Relaxed structures: BaLa2ZnO5

In BaLa2ZnO5, one Zn atom in 4 was replaced by Ga, Cd or Au. All runs used one cell of 36 atoms, in which the atoms and the lattice relaxed.

BaLa2ZnO5 (I4/mcm), relaxed in r2SCAN:
{"group": "I4/mcm", "cell": {"a": 6.904, "c": 11.589}, "sites": [["Ba", "4a", 0, 0, 0.25], ["La", "8h", 0.1747, 0.3253, 0.5], ["O", "4c", 0, 0, 0], ["O", "16l", 0.1452, 0.3548, 0.1338], ["Zn", "4b", 0, 0.5, 0.25]]}

BaLa2ZnO5 (I4/mcm), relaxed in r2SCAN+D3(BJ)-ATM:
{"group": "I4/mcm", "cell": {"a": 6.885, "c": 11.557}, "sites": [["Ba", "4a", 0, 0, 0.25], ["La", "8h", 0.1743, 0.3257, 0.5], ["O", "4c", 0, 0, 0], ["O", "16l", 0.1455, 0.3545, 0.134], ["Zn", "4b", 0, 0.5, 0.25]]}

Ga substituting for Zn in BaLa2ZnO5 (I4/mcm), 1 in 4, relaxed in r2SCAN:
{"group": "Amm2", "cell": {"a": 9.78, "b": 9.788, "c": 11.544}, "sites": [["Ba", "8f", 0.2547, 0.2471, 0.9999], ["Ga", "2a", 0, 0, 0.5012], ["La", "4c", 0.1742, 0, 0.2473], ["La", "4c", 0.3289, 0, 0.7493], ["La", "4d", 0, 0.1738, 0.7532], ["La", "4e", 0.5, 0.1718, 0.2503], ["O", "4c", 0.14, 0, 0.6097], ["O", "4c", 0.144, 0, 0.8816], ["O", "4c", 0.3547, 0, 0.3826], ["O", "4c", 0.355, 0, 0.1155], ["O", "4d", 0, 0.1411, 0.3939], ["O", "4d", 0, 0.1443, 0.1186], ["O", "4e", 0.5, 0.1441, 0.882], ["O", "4e", 0.5, 0.1457, 0.6158], ["O", "8f", 0.2476, 0.2494, 0.7502], ["Zn", "2a", 0, 0, 0.0005], ["Zn", "2b", 0.5, 0, 0.4993], ["Zn", "2b", 0.5, 0, 0.9991]]}

Ga substituting for Zn in BaLa2ZnO5 (I4/mcm), 1 in 4, relaxed in PBEsol:
{"group": "Amm2", "cell": {"a": 9.682, "b": 9.693, "c": 11.473}, "sites": [["Ba", "8f", 0.255, 0.2468, 0.9999], ["Ga", "2a", 0, 0, 0.5012], ["La", "4c", 0.1733, 0, 0.2473], ["La", "4c", 0.3296, 0, 0.7492], ["La", "4d", 0, 0.1731, 0.7533], ["La", "4e", 0.5, 0.1709, 0.2503], ["O", "4c", 0.1414, 0, 0.6109], ["O", "4c", 0.1452, 0, 0.8814], ["O", "4c", 0.3535, 0, 0.3823], ["O", "4c", 0.3539, 0, 0.1157], ["O", "4d", 0, 0.1425, 0.3927], ["O", "4d", 0, 0.1455, 0.1188], ["O", "4e", 0.5, 0.1451, 0.8816], ["O", "4e", 0.5, 0.1467, 0.6162], ["O", "8f", 0.2478, 0.2493, 0.7502], ["Zn", "2a", 0, 0, 0.0006], ["Zn", "2b", 0.5, 0, 0.4993], ["Zn", "2b", 0.5, 0, 0.9991]]}

Ga substituting for Zn in BaLa2ZnO5 (I4/mcm), 1 in 4, relaxed in r2SCAN+D3(BJ)-ATM:
{"group": "Amm2", "cell": {"a": 9.752, "b": 9.76, "c": 11.516}, "sites": [["Ba", "8f", 0.2547, 0.2471, 0.9999], ["Ga", "2a", 0, 0, 0.5012], ["La", "4c", 0.1738, 0, 0.2473], ["La", "4c", 0.3292, 0, 0.7492], ["La", "4d", 0, 0.1734, 0.7533], ["La", "4e", 0.5, 0.1714, 0.2503], ["O", "4c", 0.1403, 0, 0.6097], ["O", "4c", 0.1443, 0, 0.8818], ["O", "4c", 0.3543, 0, 0.3829], ["O", "4c", 0.3546, 0, 0.1153], ["O", "4d", 0, 0.1414, 0.3938], ["O", "4d", 0, 0.1447, 0.1184], ["O", "4e", 0.5, 0.1444, 0.8821], ["O", "4e", 0.5, 0.146, 0.6157], ["O", "8f", 0.2476, 0.2494, 0.7502], ["Zn", "2a", 0, 0, 0.0005], ["Zn", "2b", 0.5, 0, 0.4994], ["Zn", "2b", 0.5, 0, 0.9991]]}

Cd substituting for Zn in BaLa2ZnO5 (I4/mcm), 1 in 4, relaxed in r2SCAN:
{"group": "Amm2", "cell": {"a": 9.78, "b": 9.775, "c": 11.769}, "sites": [["Ba", "8f", 0.2545, 0.2478, 0.0004], ["Cd", "2a", 0, 0, 0.4993], ["La", "4c", 0.1763, 0, 0.2474], ["La", "4c", 0.3273, 0, 0.7535], ["La", "4d", 0, 0.1734, 0.7487], ["La", "4e", 0.5, 0.1754, 0.2509], ["O", "4c", 0.1466, 0, 0.8853], ["O", "4c", 0.1526, 0, 0.6262], ["O", "4c", 0.3541, 0, 0.385], ["O", "4c", 0.3556, 0, 0.1157], ["O", "4d", 0, 0.1479, 0.1123], ["O", "4d", 0, 0.1492, 0.3703], ["O", "4e", 0.5, 0.1454, 0.6167], ["O", "4e", 0.5, 0.1461, 0.8867], ["O", "8f", 0.2534, 0.2485, 0.2501], ["Zn", "2a", 0, 0, 0.9992], ["Zn", "2b", 0.5, 0, 0.001], ["Zn", "2b", 0.5, 0, 0.5009]]}

Cd substituting for Zn in BaLa2ZnO5 (I4/mcm), 1 in 4, relaxed in PBEsol:
{"group": "Amm2", "cell": {"a": 9.685, "b": 9.68, "c": 11.686}, "sites": [["Ba", "8f", 0.2545, 0.2478, 0.0004], ["Cd", "2a", 0, 0, 0.4994], ["La", "4c", 0.1755, 0, 0.2476], ["La", "4c", 0.3283, 0, 0.7537], ["La", "4d", 0, 0.1725, 0.7484], ["La", "4e", 0.5, 0.1745, 0.2508], ["O", "4c", 0.1476, 0, 0.8849], ["O", "4c", 0.154, 0, 0.6259], ["O", "4c", 0.3531, 0, 0.3846], ["O", "4c", 0.3544, 0, 0.1159], ["O", "4d", 0, 0.1489, 0.1129], ["O", "4d", 0, 0.1504, 0.3706], ["O", "4e", 0.5, 0.1465, 0.6169], ["O", "4e", 0.5, 0.1473, 0.8864], ["O", "8f", 0.2532, 0.2486, 0.2501], ["Zn", "2a", 0, 0, 0.9992], ["Zn", "2b", 0.5, 0, 0.001], ["Zn", "2b", 0.5, 0, 0.5009]]}

Cd substituting for Zn in BaLa2ZnO5 (I4/mcm), 1 in 4, relaxed in r2SCAN+D3(BJ)-ATM:
{"group": "Amm2", "cell": {"a": 9.752, "b": 9.747, "c": 11.736}, "sites": [["Ba", "8f", 0.2544, 0.248, 0.0003], ["Cd", "2a", 0, 0, 0.4994], ["La", "4c", 0.1759, 0, 0.2473], ["La", "4c", 0.3278, 0, 0.7536], ["La", "4d", 0, 0.1729, 0.7487], ["La", "4e", 0.5, 0.1749, 0.2508], ["O", "4c", 0.1468, 0, 0.8854], ["O", "4c", 0.1532, 0, 0.6259], ["O", "4c", 0.3538, 0, 0.3852], ["O", "4c", 0.3553, 0, 0.1156], ["O", "4d", 0, 0.1482, 0.1122], ["O", "4d", 0, 0.1497, 0.3706], ["O", "4e", 0.5, 0.1456, 0.6166], ["O", "4e", 0.5, 0.1465, 0.8868], ["O", "8f", 0.2533, 0.2485, 0.2502], ["Zn", "2a", 0, 0, 0.9992], ["Zn", "2b", 0.5, 0, 0.001], ["Zn", "2b", 0.5, 0, 0.5009]]}

Au substituting for Zn in BaLa2ZnO5 (I4/mcm), 1 in 4, spin-polarized, relaxed in r2SCAN:
36
Lattice="3.4499 3.4546 -5.8576 3.4504 3.4995 5.8838 6.912 -6.9658 -0.0256" pbc="T T T"
O 6.878 0.08 -5.783
O 7.902 -2.461 -4.281
O 5.824 2.529 -4.314
Ba 10.328 -3.5 -2.944
Zn 3.496 -0.002 -2.941
Ba 7.01 -0.008 -2.936
Zn 6.868 3.456 -2.928
O 7.911 -4.507 -1.605
O 5.899 -2.461 -1.612
O 4.445 1.009 -1.568
O 7.912 2.465 -1.579
O 5.844 4.371 -1.521
O 9.44 -1.108 -1.439
La 4.665 -1.204 -0.06
O 6.926 0.015 -0.054
La 5.658 -4.662 -0.009
La 8.116 -2.276 0.019
La 11.578 -1.237 0.006
La 2.241 1.192 -0.036
La 5.687 2.248 -0.016
La 8.112 4.689 0.034
La 9.097 1.207 0.069
O 3.399 3.395 0.116
O 7.668 -4.747 1.409
O 5.966 -2.419 1.394
O 9.363 -1.016 1.586
O 4.474 0.981 1.586
O 7.871 2.501 1.569
O 5.9 4.5 1.606
Au 7.368 -3.499 2.945
Ba 6.831 -0.005 2.941
Zn 10.344 0.006 2.94
Ba 3.662 3.476 2.938
O 5.898 2.506 4.292
O 7.595 -2.213 4.448
O 10.26 -3.513 5.696

Au substituting for Zn in BaLa2ZnO5 (I4/mcm), 1 in 4, spin-polarized, relaxed in PBEsol:
36
Lattice="3.4213 3.4173 -5.8149 3.4175 3.4694 5.843 6.8439 -6.8919 -0.0325" pbc="T T T"
O 6.818 0.078 -5.739
O 7.837 -2.427 -4.261
O 5.763 2.496 -4.287
Ba 10.226 -3.456 -2.929
Zn 3.467 0 -2.921
Ba 6.953 -0.013 -2.915
Zn 6.803 3.422 -2.907
O 7.847 -4.467 -1.6
O 5.839 -2.429 -1.593
O 7.845 2.438 -1.56
O 4.41 1.004 -1.55
O 5.777 4.335 -1.51
O 9.336 -1.094 -1.43
La 4.615 -1.186 -0.057
O 6.856 0.013 -0.05
La 5.609 -4.61 -0.022
La 8.036 -2.257 0.017
La 11.457 -1.212 -0.01
La 2.229 1.175 -0.035
La 5.641 2.233 -0.014
La 8.03 4.641 0.035
La 9.017 1.191 0.067
O 3.371 3.365 0.12
O 7.599 -4.707 1.388
O 5.897 -2.396 1.397
O 9.271 -1.002 1.564
O 4.44 0.979 1.572
O 7.805 2.469 1.556
O 5.841 4.467 1.589
Au 7.298 -3.449 2.905
Ba 6.764 0.005 2.918
Zn 10.247 0.015 2.915
Ba 3.631 3.45 2.915
O 5.839 2.475 4.265
O 7.527 -2.172 4.403
O 10.162 -3.467 5.64

Au substituting for Zn in BaLa2ZnO5 (I4/mcm), 1 in 4, spin-polarized, relaxed in r2SCAN+D3(BJ)-ATM:
36
Lattice="3.4401 3.4414 -5.8406 3.4403 3.4895 5.8685 6.8954 -6.9457 -0.0276" pbc="T T T"
O 6.857 0.072 -5.765
O 7.884 -2.458 -4.269
O 5.807 2.512 -4.299
Ba 10.301 -3.494 -2.938
Zn 3.487 -0.003 -2.933
Ba 6.993 -0.007 -2.927
Zn 6.848 3.442 -2.92
O 7.896 -4.497 -1.605
O 5.883 -2.457 -1.605
O 4.436 1.008 -1.567
O 7.892 2.455 -1.574
O 5.829 4.363 -1.52
O 9.409 -1.103 -1.443
La 4.649 -1.199 -0.057
O 6.906 0.011 -0.053
La 5.648 -4.646 -0.009
La 8.09 -2.273 0.015
La 11.543 -1.233 0.004
La 2.239 1.184 -0.038
La 5.675 2.244 -0.016
La 8.085 4.67 0.034
La 9.076 1.2 0.073
O 3.393 3.39 0.111
O 7.659 -4.733 1.403
O 5.943 -2.413 1.395
O 9.333 -1.019 1.584
O 4.461 0.981 1.581
O 7.849 2.487 1.567
O 5.883 4.488 1.603
Au 7.353 -3.49 2.938
Ba 6.813 -0.005 2.933
Zn 10.315 0.003 2.932
Ba 3.648 3.462 2.93
O 5.88 2.493 4.278
O 7.579 -2.204 4.436
O 10.236 -3.5 5.681
